Relaxed structures: BaIr2Sn2

One point defect at a time was put into BaIr2Sn2: Sn vacancy; Ba vacancy. The perfect cell has 25 atoms. Its lattice was held, and the atoms relaxed.

A neutral Sn vacancy in BaIr2Sn2 (I4/mmm), 25-atom cell, relaxed in r2SCAN (VASP):
{"group": "I4", "cell": {"a": 10.015, "c": 12.008}, "sites": [["Ba", "2a", 0, 0, 0.5906], ["Ba", "8c", 0.099, 0.299, 0.099], ["Ir", "4b", 0, 0.5, 0.3484], ["Ir", "8c", 0.0838, 0.8318, 0.8576], ["Ir", "8c", 0.0887, 0.7963, 0.3515], ["Sn", "2a", 0, 0, 0.2342], ["Sn", "8c", 0.1011, 0.298, 0.7412], ["Sn", "8c", 0.1189, 0.3048, 0.4536]]}

A neutral Sn vacancy in BaIr2Sn2 (I4/mmm), 25-atom cell, relaxed in PBEsol (VASP):
{"group": "I4", "cell": {"a": 9.914, "c": 11.83}, "sites": [["Ba", "2a", 0, 0, 0.5911], ["Ba", "8c", 0.0995, 0.3006, 0.0991], ["Ir", "4b", 0, 0.5, 0.3487], ["Ir", "8c", 0.0828, 0.8322, 0.8595], ["Ir", "8c", 0.0878, 0.7982, 0.3506], ["Sn", "2a", 0, 0, 0.2267], ["Sn", "8c", 0.1022, 0.2978, 0.7383], ["Sn", "8c", 0.1188, 0.3043, 0.4569]]}

A neutral Ba vacancy in BaIr2Sn2 (I4/mmm), 25-atom cell, relaxed in r2SCAN (VASP):
{"group": "I4/m", "cell": {"a": 10.015, "c": 12.008}, "sites": [["Ba", "8h", 0.0985, 0.301, 0.5], ["Ir", "4d", 0, 0.5, 0.25], ["Ir", "16i", 0.1043, 0.796, 0.2572], ["Sn", "4e", 0, 0, 0.3627], ["Sn", "16i", 0.0929, 0.2909, 0.1356]]}

A neutral Ba vacancy in BaIr2Sn2 (I4/mmm), 25-atom cell, relaxed in PBEsol (VASP):
{"group": "I4/m", "cell": {"a": 9.914, "c": 11.83}, "sites": [["Ba", "8h", 0.0974, 0.3005, 0.5], ["Ir", "4d", 0, 0.5, 0.25], ["Ir", "16i", 0.1049, 0.7955, 0.2577], ["Sn", "4e", 0, 0, 0.3655], ["Sn", "16i", 0.0922, 0.2901, 0.1324]]}
